Relaxed structures: NaTbSe2

Films of NaTbSe2 with (11-20) faces were cut to different thicknesses. Each has the bulk's composition, and bare surfaces. The in-plane lattice was held at the bulk's, and all atoms relaxed.

The (11-20) surface of NaTbSe2 (R-3m), 8.2 Å film, spin-polarized, relaxed in PBEsol:
16
Lattice="7.2698 0 0 -2.3214 6.7261 0 0 0 19.1618" pbc="T T F"
Se 1.479 1.644 6.421
Se 3.469 5.082 6.421
Na -1.161 3.363 6.687
Tb 3.635 0 6.822
Tb 2.474 3.363 8.349
Na 0 0 8.355
Se 4.772 1.665 8.634
Se 0.176 5.062 8.634
Se 1.337 1.699 10.528
Se 3.611 5.028 10.528
Tb 3.635 0 10.813
Na -1.161 3.363 10.807
Tb 2.474 3.363 12.34
Na 0 0 12.474
Se 4.63 1.719 12.741
Se 0.318 5.007 12.741
